Relaxed structures: CoSi2

Hydrostatic pressure was applied to CoSi2. The atoms and the lattice relaxed at each pressure.

CoSi2 (I4/mcm), relaxed in SCAN+rVV10 (VASP):
{"group": "I4/mcm", "cell": {"a": 5.401, "c": 4.786}, "sites": [["Co", "4a", 0, 0, 0.25], ["Si", "8h", 0.1574, 0.3426, 0.5]]}

CoSi2 (I4/mcm), relaxed in optB88-vdW (CP2K):
{"group": "I4/mcm", "cell": {"a": 5.491, "c": 4.915}, "sites": [["Co", "4a", 0, 0, 0.25], ["Si", "8h", 0.1566, 0.3434, 0.5]]}

CoSi2 (I4/mcm), at 1.5 GPa, relaxed in r2SCAN (our DFT code):
{"group": "I4/mcm", "cell": {"a": 5.421, "c": 4.791}, "sites": [["Co", "4a", 0, 0, 0.25], ["Si", "8h", 0.1585, 0.3415, 0.5]]}

CoSi2 (I4/mcm), at 1.5 GPa, relaxed in PBEsol (our DFT code):
{"group": "I4/mcm", "cell": {"a": 5.419, "c": 4.794}, "sites": [["Co", "4a", 0, 0, 0.25], ["Si", "8h", 0.1584, 0.3416, 0.5]]}

CoSi2 (I4/mcm), at 1.5 GPa, relaxed in SCAN+rVV10 (VASP):
{"group": "I4/mcm", "cell": {"a": 5.389, "c": 4.773}, "sites": [["Co", "4a", 0, 0, 0.25], ["Si", "8h", 0.1574, 0.3426, 0.5]]}

CoSi2 (I4/mcm), at 1.5 GPa, relaxed in HSE06 (our DFT code):
{"group": "I4/mcm", "cell": {"a": 5.402, "c": 4.771}, "sites": [["Co", "4a", 0, 0, 0.25], ["Si", "8h", 0.1596, 0.3404, 0.5]]}

CoSi2 (I4/mcm), at 1.5 GPa, relaxed in optB88-vdW (CP2K):
{"group": "I4/mcm", "cell": {"a": 5.475, "c": 4.898}, "sites": [["Co", "4a", 0, 0, 0.25], ["Si", "8h", 0.1566, 0.3434, 0.5]]}

CoSi2 (I4/mcm), at 3 GPa, relaxed in r2SCAN (our DFT code):
{"group": "I4/mcm", "cell": {"a": 5.409, "c": 4.778}, "sites": [["Co", "4a", 0, 0, 0.25], ["Si", "8h", 0.1585, 0.3415, 0.5]]}

CoSi2 (I4/mcm), at 3 GPa, relaxed in PBEsol (our DFT code):
{"group": "I4/mcm", "cell": {"a": 5.407, "c": 4.781}, "sites": [["Co", "4a", 0, 0, 0.25], ["Si", "8h", 0.1584, 0.3416, 0.5]]}

CoSi2 (I4/mcm), at 3 GPa, relaxed in SCAN+rVV10 (VASP):
{"group": "I4/mcm", "cell": {"a": 5.377, "c": 4.762}, "sites": [["Co", "4a", 0, 0, 0.25], ["Si", "8h", 0.1574, 0.3426, 0.5]]}

CoSi2 (I4/mcm), at 3 GPa, relaxed in HSE06 (our DFT code):
{"group": "I4/mcm", "cell": {"a": 5.39, "c": 4.759}, "sites": [["Co", "4a", 0, 0, 0.25], ["Si", "8h", 0.1596, 0.3404, 0.5]]}

CoSi2 (I4/mcm), at 3 GPa, relaxed in optB88-vdW (CP2K):
{"group": "I4/mcm", "cell": {"a": 5.46, "c": 4.882}, "sites": [["Co", "4a", 0, 0, 0.25], ["Si", "8h", 0.1566, 0.3434, 0.5]]}

CoSi2 (I4/mcm), at 4.5 GPa, relaxed in r2SCAN (our DFT code):
{"group": "I4/mcm", "cell": {"a": 5.396, "c": 4.766}, "sites": [["Co", "4a", 0, 0, 0.25], ["Si", "8h", 0.1585, 0.3415, 0.5]]}

CoSi2 (I4/mcm), at 4.5 GPa, relaxed in PBEsol (our DFT code):
{"group": "I4/mcm", "cell": {"a": 5.394, "c": 4.769}, "sites": [["Co", "4a", 0, 0, 0.25], ["Si", "8h", 0.1584, 0.3416, 0.5]]}

CoSi2 (I4/mcm), at 4.5 GPa, relaxed in SCAN+rVV10 (VASP):
{"group": "I4/mcm", "cell": {"a": 5.365, "c": 4.75}, "sites": [["Co", "4a", 0, 0, 0.25], ["Si", "8h", 0.1574, 0.3426, 0.5]]}

CoSi2 (I4/mcm), at 4.5 GPa, relaxed in HSE06 (our DFT code):
{"group": "I4/mcm", "cell": {"a": 5.378, "c": 4.748}, "sites": [["Co", "4a", 0, 0, 0.25], ["Si", "8h", 0.1596, 0.3404, 0.5]]}

CoSi2 (I4/mcm), at 4.5 GPa, relaxed in optB88-vdW (CP2K):
{"group": "I4/mcm", "cell": {"a": 5.445, "c": 4.867}, "sites": [["Co", "4a", 0, 0, 0.25], ["Si", "8h", 0.1567, 0.3433, 0.5]]}

CoSi2 (I4/mcm), at 6 GPa, relaxed in r2SCAN (our DFT code):
{"group": "I4/mcm", "cell": {"a": 5.385, "c": 4.754}, "sites": [["Co", "4a", 0, 0, 0.25], ["Si", "8h", 0.1585, 0.3415, 0.5]]}

CoSi2 (I4/mcm), at 6 GPa, relaxed in PBEsol (our DFT code):
{"group": "I4/mcm", "cell": {"a": 5.383, "c": 4.757}, "sites": [["Co", "4a", 0, 0, 0.25], ["Si", "8h", 0.1583, 0.3417, 0.5]]}

CoSi2 (I4/mcm), at 6 GPa, relaxed in LDA (VASP):
{"group": "I4/mcm", "cell": {"a": 5.358, "c": 4.738}, "sites": [["Co", "4a", 0, 0, 0.25], ["Si", "8h", 0.1587, 0.3413, 0.5]]}

CoSi2 (I4/mcm), at 6 GPa, relaxed in SCAN+rVV10 (VASP):
{"group": "I4/mcm", "cell": {"a": 5.354, "c": 4.739}, "sites": [["Co", "4a", 0, 0, 0.25], ["Si", "8h", 0.1574, 0.3426, 0.5]]}

CoSi2 (I4/mcm), at 6 GPa, relaxed in HSE06 (our DFT code):
{"group": "I4/mcm", "cell": {"a": 5.367, "c": 4.737}, "sites": [["Co", "4a", 0, 0, 0.25], ["Si", "8h", 0.1596, 0.3404, 0.5]]}

CoSi2 (I4/mcm), at 6 GPa, relaxed in optB88-vdW (CP2K):
{"group": "I4/mcm", "cell": {"a": 5.431, "c": 4.853}, "sites": [["Co", "4a", 0, 0, 0.25], ["Si", "8h", 0.1567, 0.3433, 0.5]]}
